Relaxed structures: KAsHf2O6

Hydrostatic pressure was applied to KAsHf2O6. The atoms and the lattice relaxed at each pressure.

KAsHf2O6 (Amm2), at 3 GPa, relaxed in r2SCAN (VASP):
{"group": "Amm2", "cell": {"a": 8.092, "b": 5.662, "c": 5.889}, "sites": [["As", "2b", 0.5, 0, 0.859], ["Hf", "4c", 0.2472, 0, 0.4971], ["K", "2a", 0, 0, 0.995], ["O", "2a", 0, 0, 0.5055], ["O", "2b", 0.5, 0, 0.5591], ["O", "8f", 0.283, 0.2284, 0.7862]]}

KAsHf2O6 (Amm2), at 3 GPa, relaxed in PBEsol (VASP):
{"group": "Amm2", "cell": {"a": 8.089, "b": 5.646, "c": 5.873}, "sites": [["As", "2b", 0.5, 0, 0.8606], ["Hf", "4c", 0.2475, 0, 0.4977], ["K", "2a", 0, 0, 0.9931], ["O", "2a", 0, 0, 0.5062], ["O", "2b", 0.5, 0, 0.5557], ["O", "8f", 0.2839, 0.2275, 0.7867]]}

KAsHf2O6 (Amm2), at 6 GPa, relaxed in r2SCAN (VASP):
{"group": "Amm2", "cell": {"a": 8.057, "b": 5.635, "c": 5.839}, "sites": [["As", "2b", 0.5, 0, 0.8608], ["Hf", "4c", 0.2471, 0, 0.4969], ["K", "2a", 0, 0, 0.9958], ["O", "2a", 0, 0, 0.5055], ["O", "2b", 0.5, 0, 0.5582], ["O", "8f", 0.2833, 0.2277, 0.7859]]}

KAsHf2O6 (Amm2), at 6 GPa, relaxed in PBEsol (VASP):
{"group": "Amm2", "cell": {"a": 8.054, "b": 5.619, "c": 5.82}, "sites": [["As", "2b", 0.5, 0, 0.8626], ["Hf", "4c", 0.2474, 0, 0.4973], ["K", "2a", 0, 0, 0.994], ["O", "2a", 0, 0, 0.5062], ["O", "2b", 0.5, 0, 0.5548], ["O", "8f", 0.2841, 0.2268, 0.7864]]}

KAsHf2O6 (Amm2), at 9 GPa, relaxed in r2SCAN (VASP):
{"group": "Amm2", "cell": {"a": 8.023, "b": 5.612, "c": 5.792}, "sites": [["As", "2b", 0.5, 0, 0.8625], ["Hf", "4c", 0.2471, 0, 0.4965], ["K", "2a", 0, 0, 0.9964], ["O", "2a", 0, 0, 0.5057], ["O", "2b", 0.5, 0, 0.5574], ["O", "8f", 0.2836, 0.227, 0.7857]]}

KAsHf2O6 (Amm2), at 9 GPa, relaxed in PBEsol (VASP):
{"group": "Amm2", "cell": {"a": 8.02, "b": 5.596, "c": 5.771}, "sites": [["As", "2b", 0.5, 0, 0.8645], ["Hf", "4c", 0.2473, 0, 0.4968], ["K", "2a", 0, 0, 0.9946], ["O", "2a", 0, 0, 0.5063], ["O", "2b", 0.5, 0, 0.554], ["O", "8f", 0.2844, 0.2261, 0.7862]]}
